Mo4FeNiB4 (C2/m)

This crystal was modelled from W4FeNiB4 (C2/m; itself made from W2CoB2 by substitution) by replacing W by Mo.

Method
We optimised the atoms and lattice with plane-wave PBEsol in Quantum ESPRESSO, keeping the symmetry. For comparison we relaxed it with the machine-learned potential SevenNet-l3i5.

Computing times, on virtual CPUs of a shared server
Method | k-points | One run
PBEsol (Quantum ESPRESSO) | 10×10×4 | 3.7 min on 8 CPUs
r2SCAN (GPAW) | 10×10×4 | not given
SevenNet-l3i5 | n/a | under 1 s on 1 CPU
One run is the wall time to compute the 10-atom cell from scratch, at fixed geometry with those k-points, plus any analysis of its bands, orbitals and charges, which differs between methods.

The density of states is a broadened average over interpolated bands, and can be 20% or more from the value at the Fermi level itself. The properties listed below are for a state with no moment on Fe or Ni.

Properties
Formation energy (eV/atom): PBEsol gives −0.535, SevenNet-l3i5 gives −0.501
Volume per atom (Å³): PBEsol gives 10.06, SevenNet-l3i5 gives 10.41
Bulk modulus (GPa): SevenNet-l3i5 gives 302
Density of states at E_F (states/eV per atom): PBEsol gives 0.45

It has no band gap in PBEsol, and the states at the Fermi level are mainly Mo d and Fe d.

Stability
At 0 K, SevenNet-l3i5 finds no imaginary vibration in a supercell of 80 atoms.

Structure
The crystal is monoclinic (C2/m). Its primitive cell in extended XYZ format, in Å:
10
Lattice="1.7381 -1.5731 3.8183 1.7381 1.5731 3.8183 -8.3779 0 -0.0077" pbc="T T T"
B 0.007 0 6.515
B 1.009 0 4.961
B -5.91 0 2.668
B -4.908 0 1.114
Fe -2.451 0 3.814
Ni 0 0 0
Mo -2.435 0 1.141
Mo -0.053 0 2.671
Mo -4.849 0 4.958
Mo -2.466 0 6.487